Magnetic moments of Cu5FeO4 (Aea2)

The starting structure is that of Li5CoO4 (Aea2), with Co replaced by Fe, and Li replaced by Cu.

VASP relaxed the atoms and the lattice in PBE+U, with PBE PAW potentials (O, Fe_pv, Cu), a 520 eV cutoff, Gaussian smearing of 0.05 eV, U = 5.3 eV on Fe d and 5×3×3 k-points along the computed cell's own vectors. r2SCAN was run once at that geometry, with no U, from the same starting spins. The spins are collinear and spin–orbit coupling is left out, so no moment has an orbital part. An atom's moment is the part within a sphere round it, so the atoms' moments needn't add up to the cell's. In a test, such moments on V to Ni lay typically 0.2 to 0.4 μB from measured ordered moments. In a test, a search of spin orders like the one below ended with antiparallel spins for three in four known antiferromagnets, and with parallel ones for seven in eight ferromagnets.

Computing times, on virtual CPUs of a shared Intel Xeon server
Method | k-points | Work | Runs | Total CPU time
PBE+U (VASP) | 5×3×3 | 1 cell of 20 atoms, relaxed | 6 | 80 min
r2SCAN (VASP) | 5×3×3 | 1 cell of 20 atoms, fixed geometry | 1 | 34 min
A total includes any relaxation, mostly from another method's geometry, and further runs for band edges, spin states, other properties or references, whose cells and meshes can differ.

A machine-learned potential finds that the relaxed structure, once disturbed, distorts and gains about 56 meV per atom or more. The atoms moved far, or the cell changed much in shape, as it relaxed. So its bonds may not be those of the starting structure. The PBE+U formation energy is against the pure elements, each relaxed by the same method but with no U on Fe. It includes the fitted corrections of Wang et al. (2021) that the Materials Project uses: −0.687 eV for each O and −2.256 eV for each Fe. In a test on known compounds, such values lay typically 0.05 eV per atom from measured enthalpies, and over 0.18 in one case of ten. It doesn't show whether the crystal is stable against other compounds.

The crystal is orthorhombic (Aea2). Its 20-atom cell in POSCAR format:
Cu5FeO4
1.0
4.6948 0 0
0 5.2444 5.1755
0 -5.2444 5.1755
O Fe Cu
8 2 10
Direct
0.3058 0.7488 0.5158
0.8058 0.0158 0.2488
0.8174 0.4895 0.2189
0.3174 0.7189 0.9895
0.1942 0.2488 0.0158
0.6826 0.9895 0.7189
0.6942 0.5158 0.7488
0.1826 0.2189 0.4895
0 0.2571 0.2571
0.5 0.7571 0.7571
0.4982 0.0714 0.4173
0.5658 0.6241 0.3628
0.0658 0.8628 0.1241
0.5018 0.4173 0.0714
0.5 0.0781 0.0781
0.0018 0.5714 0.9173
0.9342 0.1241 0.8628
0.4342 0.3628 0.6241
0.9982 0.9173 0.5714
0 0.5781 0.5781

Spin moments in μB, in the same order of atoms:
PBE+U: −0.09 0.09 0.10 −0.10 0.09 −0.10 −0.09 0.10 4.12 −4.12 0.04 0.00 0.00 0.04 0.03 −0.04 0.00 0.00 −0.04 −0.03
r2SCAN: −0.12 0.12 0.14 −0.14 0.12 −0.14 −0.12 0.14 3.88 −3.88 0.05 0.00 0.00 0.05 0.04 −0.05 0.00 0.00 −0.05 −0.04

Property | Method and value
Net spin moment of the 20-atom cell | PBE+U gives 0.00 μB, r2SCAN gives 0.00 μB
Formation energy | PBE+U gives −0.710 eV/atom
Volume | PBE+U gives 12.74 Å³ per atom

In PBE+U the state given has antiparallel spins that cancel, and a gap at the computed k-points. Its spins started with sizes of 5 μB on Fe. The crystal was first relaxed from a start with parallel spins, and one other pattern of signs was then tried at that geometry. That lay 15 meV per atom of Fe below the first state, so it was relaxed in its turn and is the one given. The first had parallel spins, with a net moment of 10.00 μB for this cell. An order that wasn't tried may lie lower. The relaxation kept the symmetry of the atoms and their starting spins. Any distortions of under 0.02 Å were then averaged out.